Orthorhombic Ta2Mo2Ge3Si5 from first principles

This crystal was built from V2Mo2Ge3Si5 (Amm2; itself made from MoSi2 by substitution) by replacing V by Ta.

Method
VASP relaxed the cell in r2SCAN, with PBE PAW potentials (Si, Ge_d, Mo_sv, Ta_pv), a 500 eV cutoff, Gaussian smearing of 0.1 eV. A copy was also relaxed with PBEsol (VASP) and the machine-learned potential MACE-MPA-0.

Computing times, on virtual CPUs of a shared server
Method | k-points | One run
r2SCAN (VASP) | 3×8×8 | not given
r2SCAN (GPAW) | 3×8×8 | 2 min on 8 CPUs
PBEsol (VASP) | 3×8×8 | not given
SCAN (GPAW) | 3×8×8 | 3 min on 6 CPUs
MACE-MPA-0 | n/a | under 1 s on 1 CPU
One run is the wall time to compute the 12-atom cell from scratch, at fixed geometry with those k-points, plus any analysis of its bands, orbitals and charges, which differs between methods.

The density of states is a broadened average over interpolated bands, and can be 20% or more from the value at the Fermi level itself.

Properties
Property | r2SCAN | PBEsol | MACE-MPA-0
Formation energy (eV/atom) | −0.261 | −0.404 | −0.309
Volume per atom (Å³) | 14.58 | 14.44 | 14.57
Bulk modulus (GPa) | n/a | n/a | 195
Density of states within 0.4 eV of E_F (states/eV per atom) | 0.27 | 0.29 | n/a

It has no band gap in r2SCAN, and the states at the Fermi level are mainly Mo d and Ta d.

Stability
At 0 K, MACE-MPA-0 finds no imaginary vibration in a supercell of 48 atoms.

Structure
The crystal is orthorhombic (Amm2). Its primitive cell in extended XYZ format, in Å:
12
Lattice="9.2804 0 0 0 2.3253 4.0531 0 -2.3253 4.0531" pbc="T T T"
Si 0 0 2.709
Si 2.323 0 6.794
Si 2.292 0 1.324
Si 6.958 0 6.794
Si 6.989 0 1.324
Ta 0 0 8.106
Ta 4.64 0 0.002
Ge 0 0 5.413
Ge 4.64 0 2.697
Ge 4.64 0 5.401
Mo 2.295 0 4.038
Mo 6.985 0 4.038